Relaxed structures: CaHgGe

In CaHgGe, a fraction x of the Hg atoms was replaced by Cd. Every composition used one cell of 12 atoms with 4 of these sites, and the atoms and the lattice relaxed.

CaHgGe (P4/nmm), relaxed in r2SCAN (VASP) (doubtful):
{"group": "P4/nmm", "origin": 2, "cell": {"a": 4.514, "c": 7.15}, "sites": [["Ca", "2c", 0.25, 0.25, 0.68], ["Ge", "2c", 0.25, 0.25, 0.251], ["Hg", "2a", 0.25, 0.75, 0]]}

CaHgGe (P4/nmm), relaxed in PBEsol (Quantum ESPRESSO):
{"group": "P4/nmm", "origin": 2, "cell": {"a": 4.421, "c": 7.17}, "sites": [["Ca", "2c", 0.25, 0.25, 0.6771], ["Ge", "2c", 0.25, 0.25, 0.254], ["Hg", "2a", 0.25, 0.75, 0]]}

CaHgGe (P4/nmm), relaxed in SG4 (VASP):
{"group": "P4/nmm", "origin": 2, "cell": {"a": 4.405, "c": 7.224}, "sites": [["Ca", "2c", 0.25, 0.25, 0.6743], ["Ge", "2c", 0.25, 0.25, 0.2527], ["Hg", "2a", 0.25, 0.75, 0]]}

Ca4CdHg3Ge4 (I-42m), relaxed in PBEsol (Quantum ESPRESSO):
{"group": "I-42m", "cell": {"a": 6.204, "c": 14.464}, "sites": [["Ca", "8i", 0.2459, 0.2459, 0.3366], ["Cd", "2a", 0, 0, 0], ["Ge", "8i", 0.2467, 0.2467, 0.1268], ["Hg", "2b", 0, 0, 0.5], ["Hg", "4c", 0, 0.5, 0]]}

Ca4CdHg3Ge4 (I-42m), relaxed in SG4 (VASP):
{"group": "I-42m", "cell": {"a": 6.199, "c": 14.524}, "sites": [["Ca", "8i", 0.2462, 0.2462, 0.3357], ["Cd", "2a", 0, 0, 0], ["Ge", "8i", 0.2471, 0.2471, 0.1259], ["Hg", "2b", 0, 0, 0.5], ["Hg", "4c", 0, 0.5, 0]]}

Ca2CdHgGe2 (P-4m2), relaxed in r2SCAN (VASP) (doubtful):
{"group": "P-4m2", "cell": {"a": 4.418, "c": 7.33}, "sites": [["Ca", "2g", 0, 0.5, 0.3302], ["Cd", "1a", 0, 0, 0], ["Ge", "2g", 0, 0.5, 0.7491], ["Hg", "1b", 0.5, 0.5, 0]]}

Ca2CdHgGe2 (P-4m2), relaxed in PBEsol (Quantum ESPRESSO):
{"group": "P-4m2", "cell": {"a": 4.364, "c": 7.272}, "sites": [["Ca", "2g", 0, 0.5, 0.3299], ["Cd", "1a", 0, 0, 0], ["Ge", "2g", 0, 0.5, 0.7478], ["Hg", "1b", 0.5, 0.5, 0]]}

Ca2CdHgGe2 (P-4m2), relaxed in SG4 (VASP):
{"group": "P-4m2", "cell": {"a": 4.364, "c": 7.297}, "sites": [["Ca", "2g", 0, 0.5, 0.3315], ["Cd", "1a", 0, 0, 0], ["Ge", "2g", 0, 0.5, 0.7495], ["Hg", "1b", 0.5, 0.5, 0]]}

Ca4Cd3HgGe4 (I-42m), relaxed in PBEsol (Quantum ESPRESSO):
{"group": "I-42m", "cell": {"a": 6.162, "c": 14.572}, "sites": [["Ca", "8i", 0.2458, 0.2458, 0.6661], ["Cd", "2a", 0, 0, 0], ["Cd", "4c", 0, 0.5, 0], ["Ge", "8i", 0.2463, 0.2463, 0.8747], ["Hg", "2b", 0, 0, 0.5]]}

Ca4Cd3HgGe4 (I-42m), relaxed in SG4 (VASP):
{"group": "I-42m", "cell": {"a": 6.164, "c": 14.626}, "sites": [["Ca", "8i", 0.2459, 0.2459, 0.6668], ["Cd", "2a", 0, 0, 0], ["Cd", "4c", 0, 0.5, 0], ["Ge", "8i", 0.2466, 0.2466, 0.8755], ["Hg", "2b", 0, 0, 0.5]]}

CaCdGe (P4/nmm), relaxed in PBEsol (Quantum ESPRESSO):
{"group": "P4/nmm", "origin": 2, "cell": {"a": 4.349, "c": 7.301}, "sites": [["Ca", "2c", 0.25, 0.25, 0.6655], ["Cd", "2a", 0.25, 0.75, 0], ["Ge", "2c", 0.25, 0.25, 0.2487]]}

CaCdGe (P4/nmm), relaxed in SG4 (VASP):
{"group": "P4/nmm", "origin": 2, "cell": {"a": 4.353, "c": 7.329}, "sites": [["Ca", "2c", 0.25, 0.25, 0.6642], ["Cd", "2a", 0.25, 0.75, 0], ["Ge", "2c", 0.25, 0.25, 0.2473]]}
